Relaxed structures: WSnS2Se2

In WSnS2Se2, one Sn atom in 4 was replaced by In or Pb. All runs used one cell of 24 atoms, in which the atoms and the lattice relaxed.

WSnS2Se2 (P-6m2), relaxed in r2SCAN+D3(BJ) (our DFT code):
{"group": "P-6m2", "cell": {"a": 3.417, "c": 12.793}, "sites": [["S", "2h", "1/3", "2/3", 0.1161], ["Se", "2g", 0, 0, 0.3593], ["Sn", "1d", "1/3", "2/3", 0.5], ["W", "1a", 0, 0, 0]]}

WSnS2Se2 (P-6m2), relaxed in rVV10 (our DFT code):
{"group": "P-6m2", "cell": {"a": 3.374, "c": 13.523}, "sites": [["S", "2i", "2/3", "1/3", 0.1134], ["Se", "2g", 0, 0, 0.3461], ["Sn", "1f", "2/3", "1/3", 0.5], ["W", "1a", 0, 0, 0]]}

WSnS2Se2 (P-6m2), relaxed in BEEF-vdW (VASP) (doubtful: it relaxed to a cell whose proportions differ from the given one's by over 8%):
{"group": "P-6m2", "cell": {"a": 3.361, "c": 14.259}, "sites": [["S", "2h", "1/3", "2/3", 0.1066], ["Se", "2g", 0, 0, 0.3565], ["Sn", "1d", "1/3", "2/3", 0.5], ["W", "1a", 0, 0, 0]]}

WSnS2Se2 (P-6m2), relaxed in HSE06+D3(BJ) (our DFT code):
{"group": "P-6m2", "cell": {"a": 3.39, "c": 12.13}, "sites": [["S", "2h", "1/3", "2/3", 0.1216], ["Se", "2g", 0, 0, 0.3553], ["Sn", "1d", "1/3", "2/3", 0.5], ["W", "1a", 0, 0, 0]]}

WSnS2Se2 (P-6m2), relaxed in optB88-vdW (CP2K):
{"group": "P-6m2", "cell": {"a": 3.371, "c": 13.581}, "sites": [["S", "2h", "1/3", "2/3", 0.1121], ["Se", "2g", 0, 0, 0.3465], ["Sn", "1d", "1/3", "2/3", 0.5], ["W", "1a", 0, 0, 0]]}

In substituting for Sn in WSnS2Se2 (P-6m2), 1 in 4, relaxed in r2SCAN+D3(BJ) (our DFT code):
{"group": "P-6m2", "cell": {"a": 6.849, "c": 12.702}, "sites": [["In", "1b", 0, 0, 0.5], ["S", "2g", 0, 0, 0.1168], ["S", "6n", 0.0001, 0.5001, 0.1167], ["Se", "2h", "1/3", "2/3", 0.3605], ["Se", "6n", 0.3348, 0.1674, 0.3597], ["Sn", "3k", 0.5007, 0.0014, 0.5], ["W", "1c", "1/3", "2/3", 0], ["W", "3j", 0.3334, 0.1667, 0]]}

In substituting for Sn in WSnS2Se2 (P-6m2), 1 in 4, relaxed in rVV10 (our DFT code) (doubtful: it relaxed to a cell whose proportions differ from the given one's by over 8%):
{"group": "P-6m2", "cell": {"a": 6.745, "c": 13.514}, "sites": [["In", "1b", 0, 0, 0.5], ["S", "2g", 0, 0, 0.1134], ["S", "6n", 0.5, 0.0001, 0.1135], ["Se", "2h", "1/3", "2/3", 0.3445], ["Se", "6n", 0.3264, 0.1632, 0.348], ["Sn", "3k", 0.0032, 0.5016, 0.5], ["W", "1c", "1/3", "2/3", 0], ["W", "3j", 0.3335, 0.1667, 0]]}

In substituting for Sn in WSnS2Se2 (P-6m2), 1 in 4, relaxed in BEEF-vdW (VASP) (doubtful: it relaxed to a cell whose proportions differ from the given one's by over 8%):
{"group": "P-6m2", "cell": {"a": 6.858, "c": 13.867}, "sites": [["In", "1b", 0, 0, 0.5], ["S", "2g", 0, 0, 0.1083], ["S", "6n", 0, 0.5, 0.1083], ["Se", "2h", "1/3", "2/3", 0.3631], ["Se", "6n", 0.3329, 0.1665, 0.3649], ["Sn", "3k", 0.002, 0.501, 0.5], ["W", "1c", "1/3", "2/3", 0], ["W", "3j", 0.3334, 0.1667, 0]]}

In substituting for Sn in WSnS2Se2 (P-6m2), 1 in 4, relaxed in HSE06+D3(BJ) (our DFT code):
{"group": "P-6m2", "cell": {"a": 6.756, "c": 12.205}, "sites": [["In", "1b", 0, 0, 0.5], ["S", "2g", 0, 0, 0.1214], ["S", "6n", 0.0002, 0.5001, 0.1213], ["Se", "2h", "1/3", "2/3", 0.3567], ["Se", "6n", 0.3351, 0.1676, 0.355], ["Sn", "3k", 0.5012, 0.0023, 0.5], ["W", "1c", "1/3", "2/3", 0], ["W", "3j", 0.3333, 0.1667, 0]]}

Pb substituting for Sn in WSnS2Se2 (P-6m2), 1 in 4, relaxed in r2SCAN+D3(BJ) (our DFT code):
{"group": "P-6m2", "cell": {"a": 6.694, "c": 13.324}, "sites": [["Pb", "1b", 0, 0, 0.5], ["S", "2g", 0, 0, 0.113], ["S", "6n", 0.0002, 0.5001, 0.1129], ["Se", "2h", "1/3", "2/3", 0.3562], ["Se", "6n", 0.351, 0.1755, 0.3493], ["Sn", "3k", 0.0002, 0.5001, 0.5], ["W", "1c", "1/3", "2/3", 0], ["W", "3j", 0.3332, 0.1666, 0]]}

Pb substituting for Sn in WSnS2Se2 (P-6m2), 1 in 4, relaxed in rVV10 (our DFT code):
{"group": "P-6m2", "cell": {"a": 6.745, "c": 13.633}, "sites": [["Pb", "1b", 0, 0, 0.5], ["S", "2g", 0, 0, 0.1126], ["S", "6n", 0.0001, 0.5, 0.1124], ["Se", "2h", "1/3", "2/3", 0.3451], ["Se", "6n", 0.3486, 0.1743, 0.3419], ["Sn", "3k", 0.0026, 0.5013, 0.5], ["W", "1c", "1/3", "2/3", 0], ["W", "3j", 0.3332, 0.1666, 0]]}

Pb substituting for Sn in WSnS2Se2 (P-6m2), 1 in 4, relaxed in BEEF-vdW (VASP):
{"group": "P-6m2", "cell": {"a": 6.736, "c": 14.307}, "sites": [["Pb", "1b", 0, 0, 0.5], ["S", "2g", 0, 0, 0.1062], ["S", "6n", 0, 0.5, 0.1061], ["Se", "2h", "1/3", "2/3", 0.3565], ["Se", "6n", 0.3497, 0.1749, 0.3535], ["Sn", "3k", 0.0024, 0.5012, 0.5], ["W", "1c", "1/3", "2/3", 0], ["W", "3j", 0.3333, 0.1666, 0]]}

Pb substituting for Sn in WSnS2Se2 (P-6m2), 1 in 4, relaxed in HSE06+D3(BJ) (our DFT code):
{"group": "P-6m2", "cell": {"a": 6.547, "c": 12.964}, "sites": [["Pb", "1b", 0, 0, 0.5], ["S", "2g", 0, 0, 0.1168], ["S", "6n", 0.0002, 0.5001, 0.1166], ["Se", "2h", "1/3", "2/3", 0.3479], ["Se", "6n", 0.3528, 0.1764, 0.3443], ["Sn", "3k", 0.0031, 0.5015, 0.5], ["W", "1c", "1/3", "2/3", 0], ["W", "3j", 0.3331, 0.1666, 0]]}

Pb substituting for Sn in WSnS2Se2 (P-6m2), 1 in 4, relaxed in optB88-vdW (CP2K):
{"group": "P-6m2", "cell": {"a": 6.735, "c": 13.708}, "sites": [["Pb", "1b", 0, 0, 0.5], ["S", "2g", 0, 0, 0.1113], ["S", "6n", 0.0001, 0.5, 0.1111], ["Se", "2h", "1/3", "2/3", 0.3451], ["Se", "6n", 0.349, 0.1745, 0.3419], ["Sn", "3k", 0.0027, 0.5014, 0.5], ["W", "1c", "1/3", "2/3", 0], ["W", "3j", 0.3332, 0.1666, 0]]}
